Monoclinic AgNiW2O8 from first principles

The starting structure is that of LiCrW2O8 (C2/c), with Cr replaced by Ni, and Li replaced by Ag.

Method
VASP relaxed the atoms and the lattice in PBE+U, with PBE PAW potentials (O, Ni_pv, Ag, W_sv), a 520 eV cutoff, Gaussian smearing of 0.05 eV, U = 6.2 eV on Ni d, U = 6.2 eV on W d and 3×3×5 k-points along the computed cell's own vectors. r2SCAN was run once at that geometry, with no U, from the same starting spins. The spins are collinear and spin–orbit coupling is left out, so no moment has an orbital part. An atom's moment is the part within a sphere round it, so the atoms' moments needn't add up to the cell's. In a test, such moments on V to Ni lay typically 0.2 to 0.4 μB from measured ordered moments. In a test, a search of spin orders like the one below ended with antiparallel spins for three in four known antiferromagnets, and with parallel ones for seven in eight ferromagnets.

Computing times, on virtual CPUs of a shared server
Method | k-points | Work | Runs | Total CPU time
PBE+U (VASP) | 3×3×5 | 1 cell of 24 atoms, relaxed | 8 | 7.6 h
r2SCAN (VASP) | 3×3×5 | 1 cell of 24 atoms, fixed geometry | 1 | 97 min
A total includes any relaxation, mostly from another method's geometry, and further runs for band edges, spin states, other properties or references, whose cells and meshes can differ.

In a metal, r2SCAN tends to overstate moments. The PBE+U formation energy is against the pure elements, each relaxed by the same method but with no U on Ni or W. It includes the fitted corrections of Wang et al. (2021) that the Materials Project uses: −0.687 eV for each O, −2.541 eV for each Ni and −4.438 eV for each W. In a test on known compounds, such values lay typically 0.05 eV per atom from measured enthalpies, and over 0.18 in one case of ten. It doesn't show whether the crystal is stable against other compounds.

Structure
The crystal is monoclinic, C2/c (No. 15), with a = 9.634 Å, b = 11.830 Å, c = 5.097 Å, β = 92.7°. These and the sites are of the conventional cell, and the computed one has 24 atoms.

Element | Site | Position | Spin moment in PBE+U (μB) | Spin moment in r2SCAN (μB)
O | 8f | 0.1401, 0.4419, 0.0803 | 0.02 | 0.03
O | 8f | 0.1192, 0.6758, 0.0895 | 0.02 | 0.03
O | 8f | 0.1487, 0.0457, 0.5385 | 0.01 | 0.00
O | 8f | 0.1263, 0.1898, 0.1097 | 0.03 | 0.03
Ni | 4e | 0, 0.3275, 1/4 | 1.81 | 1.69
Ag | 4e | 0, 0.1646, 3/4 | 0.07 | −0.02
W | 8f | 0.2556, 0.0830, 0.2348 | 0.03 | 0.02

Results
Property | Method and value
Net spin moment of the 24-atom cell | PBE+U gives 4.27 μB, r2SCAN gives 3.84 μB
Formation energy | PBE+U gives −1.721 eV/atom
Volume | PBE+U gives 12.09 Å³ per atom

In PBE+U the state given has parallel spins, and no gap or one of under 0.1 eV. Its spins started with sizes of 3 μB on Ni and 0.6 μB on W. The crystal was first relaxed from a start with parallel spins, and one other pattern of signs was then tried at that geometry. The first state is the one given. The other had antiparallel spins that cancel, and lay within 1 meV per atom of Ni of it, above or below. So small a difference leaves the true order open. The relaxation kept the symmetry of the atoms and their starting spins. Any distortions of under 0.02 Å were then averaged out.